Gd6Rh4Te15 (C2/m)

The starting structure is that of Yb6Ga4S15 (C2/m), with Yb replaced by Gd, S replaced by Te, and Ga replaced by Rh.

Method
VASP relaxed the atoms and the lattice in PBE+U, with PBE PAW potentials (Rh_pv, Te, Gd), a 520 eV cutoff, Gaussian smearing of 0.05 eV, U = 6 eV on Gd f and 5×5×2 k-points along the computed cell's own vectors. The spins are collinear and spin–orbit coupling is left out, so no moment has an orbital part. An atom's moment is the part within a sphere round it, so the atoms' moments needn't add up to the cell's.

Computing times, on virtual CPUs of a shared Intel Xeon server
Method | k-points | Work | Runs | Total CPU time
PBE+U (VASP) | 5×5×2 | 1 cell of 25 atoms, relaxed | 12 | 69 h
A total includes any relaxation, mostly from another method's geometry, and further runs for band edges, spin states, other properties or references, whose cells and meshes can differ.

The atoms moved far, or the cell changed much in shape, as it relaxed. So its bonds may not be those of the starting structure. The PBE+U formation energy is against the pure elements, each relaxed by the same method. It includes the fitted corrections of Wang et al. (2021) that the Materials Project uses: −0.422 eV for each Te. In a test on known compounds, such values lay typically 0.05 eV per atom from measured enthalpies, and over 0.18 in one case of ten. It doesn't show whether the crystal is stable against other compounds.

Results
Net spin moment of the 25-atom cell: PBE+U gives 42.84 μB
Formation energy: PBE+U gives −1.104 eV/atom
Volume: PBE+U gives 28.41 Å³ per atom

In PBE+U the state given has parallel spins, and no gap or one of under 0.1 eV. Its spins started with sizes of 1 μB on Rh and 7 μB on Gd. The crystal was relaxed from a start with parallel spins. No other order was tried, so the true one is left open. The relaxation kept the symmetry of the atoms and their starting spins. Any distortions of under 0.02 Å were then averaged out.

Structure
The crystal is monoclinic (C2/m). Its 25-atom cell in fractional coordinates:
a, b, c = 4.166, 14.726, 11.791 Å; α, β, γ = 97.24°, 90°, 98.13°
Rh 0.8877 0.7754 0.6931
Rh 0.1123 0.2246 0.3069
Rh 0.5818 0.1636 0.6488
Rh 0.4182 0.8364 0.3512
Te 0.0224 0.0447 0.6318
Te 0.9776 0.9553 0.3682
Te 0.8037 0.6075 0.5748
Te 0.1963 0.3925 0.4252
Te 0.8608 0.7216 0.3091
Te 0.1392 0.2784 0.6909
Te 0.7358 0.4717 0.8669
Te 0.2642 0.5283 0.1331
Te 0.5925 0.185 0.882
Te 0.4075 0.815 0.118
Te 0.5834 0.1667 0.4202
Te 0.4166 0.8333 0.5798
Te 0.3695 0.7391 0.8313
Te 0.6305 0.2609 0.1687
Te 0 0 0
Gd 0.4835 0.967 0.805
Gd 0.5165 0.033 0.195
Gd 0.2442 0.4884 0.6732
Gd 0.7558 0.5116 0.3268
Gd 0.1674 0.3348 0.9656
Gd 0.8326 0.6652 0.0344

Spin moments in μB, in the same order of atoms:
PBE+U: 0.00 0.00 0.05 0.05 0.03 0.03 −0.03 −0.03 −0.01 −0.01 −0.05 −0.05 −0.04 −0.04 −0.01 −0.01 −0.02 −0.02 −0.05 6.91 6.91 6.90 6.90 6.91 6.91